Crystal record: LiZnGe (P63/mmc)

LiZnGe was derived from CaZnGe (P63/mmc) by replacing Ca by Li.

The geometry is from r2SCAN (our DFT code, 500 eV cutoff) under symmetry constraints. Values from the hybrid HSE06 (our DFT code), PBEsol (our DFT code) and the machine-learned potential PET-OMAD-S follow a separate relaxation.

Computing times, on virtual CPUs of a shared AMD EPYC server
Method | k-points | One run
r2SCAN (our DFT code) | 11×11×5 | 26 s on 1 CPU
r2SCAN (VASP) | 11×11×5 | not given
PBEsol (our DFT code) | 11×11×5 | 14 s on 1 CPU
r2SCAN+SOC (our DFT code) | 11×11×5 | 40 s on 1 CPU
OFR2 (VASP) | 11×11×5 | not given
HSE06 (our DFT code) | 9×9×4 | 35 s on 4 CPUs
PET-OMAD-S | n/a | under 1 s on 1 CPU
One run is the wall time to compute the 6-atom cell from scratch, at fixed geometry with those k-points, plus any analysis of its bands, orbitals and charges, which differs between methods.

The cell's proportions changed by 35% as it relaxed. HSE06 tends to make a metal's bands too wide and its moments too large, so a GGA is often nearer to measurement. The density of states is a broadened average over interpolated bands, and can be 20% or more from the value at the Fermi level itself.

Property | r2SCAN | HSE06 | PBEsol | PET-OMAD-S
Formation energy (eV/atom) | −0.196 | −0.175 | −0.204 | −0.217
Volume per atom (Å³) | 16.04 | 16.45 | 15.72 | 15.50
Bulk modulus (GPa) | 57 | 53 | 58 | 58
Density of states at E_F (states/eV per atom) | 0.21 | 0.27 | 0.22 | n/a
Shear modulus (GPa) | 30 | n/a | 30 | 21
Debye temperature from elasticity (K) | 320 | n/a | 320 | 272
Highest phonon at Γ (cm⁻¹) | n/a | n/a | 339 | 347

It has no band gap in r2SCAN, and the states at the Fermi level are mainly Ge p. It has none in HSE06 either.

At 0 K, PBEsol finds it unstable, with imaginary vibration at the zone centre (down to 48i cm⁻¹).

Hexagonal, P63/mmc (No. 194), with a = 4.265 Å, c = 6.111 Å
Li 2a (0, 0, 0)
Zn 2c (1/3, 2/3, 1/4)
Ge 2d (2/3, 1/3, 1/4)